Relaxed structures: TiMoSSe3

One point defect at a time was put into TiMoSSe3: Ti vacancy (next to 6 Se); Se vacancy (site 5 of 6). The perfect cell has 36 atoms. Its lattice was held, and the atoms relaxed.

TiMoSSe3 (P3m1), relaxed in PBE+D3(BJ) (VASP):
{"group": "P3m1", "cell": {"a": 3.319, "c": 24.744}, "sites": [["Mo", "1a", 0, 0, 0.8771], ["Mo", "1c", "2/3", "1/3", 0.6211], ["S", "1a", 0, 0, 0.0613], ["S", "1a", 0, 0, 0.5609], ["Se", "1a", 0, 0, 0.1883], ["Se", "1a", 0, 0, 0.6889], ["Se", "1c", "2/3", "1/3", 0.3095], ["Se", "1c", "2/3", "1/3", 0.443], ["Se", "1c", "2/3", "1/3", 0.81], ["Se", "1c", "2/3", "1/3", 0.9442], ["Ti", "1a", 0, 0, 0.3761], ["Ti", "1c", "2/3", "1/3", 0.1197]]}

A neutral Ti vacancy (next to 6 Se) in TiMoSSe3 (P3m1), 36-atom cell, relaxed in PBE+D3(BJ) (VASP):
{"group": "P31m", "cell": {"a": 5.748, "c": 24.744}, "sites": [["Mo", "1a", 0, 0, 0.122], ["Mo", "2b", "1/3", "2/3", 0.122], ["Mo", "3c", 0, 0.3335, 0.3835], ["S", "1a", 0, 0, 0.4435], ["S", "1a", 0, 0, 0.9335], ["S", "2b", "1/3", "2/3", 0.4442], ["S", "2b", "1/3", "2/3", 0.9329], ["Se", "1a", 0, 0, 0.3156], ["Se", "1a", 0, 0, 0.807], ["Se", "2b", "1/3", "2/3", 0.3156], ["Se", "2b", "1/3", "2/3", 0.8056], ["Se", "3c", 0, 0.3146, 0.564], ["Se", "3c", 0, 0.317, 0.6881], ["Se", "3c", 0, 0.3333, 0.1892], ["Se", "3c", 0, "1/3", 0.0547], ["Ti", "2b", "1/3", "2/3", 0.6255], ["Ti", "3c", 0, 0.333, 0.8748]]}

A neutral Se vacancy (site 5 of 6) in TiMoSSe3 (P3m1), 36-atom cell, relaxed in PBE+D3(BJ) (VASP):
{"group": "P31m", "cell": {"a": 5.748, "c": 24.744}, "sites": [["Mo", "1a", 0, 0, 0.1237], ["Mo", "2b", "1/3", "2/3", 0.1237], ["Mo", "3c", 0, 0.3379, 0.3789], ["S", "1a", 0, 0, 0.4354], ["S", "1a", 0, 0, 0.9388], ["S", "2b", "1/3", "2/3", 0.4398], ["S", "2b", "1/3", "2/3", 0.9388], ["Se", "1a", 0, 0, 0.8117], ["Se", "2b", "1/3", "2/3", 0.3107], ["Se", "2b", "1/3", "2/3", 0.8117], ["Se", "3c", 0, 0.3324, 0.5566], ["Se", "3c", 0, 0.333, 0.1908], ["Se", "3c", 0, 0.3334, 0.0565], ["Se", "3c", 0, 0.334, 0.6901], ["Ti", "1a", 0, 0, 0.6243], ["Ti", "2b", "1/3", "2/3", 0.6232], ["Ti", "3c", 0, 0.3333, 0.8804]]}
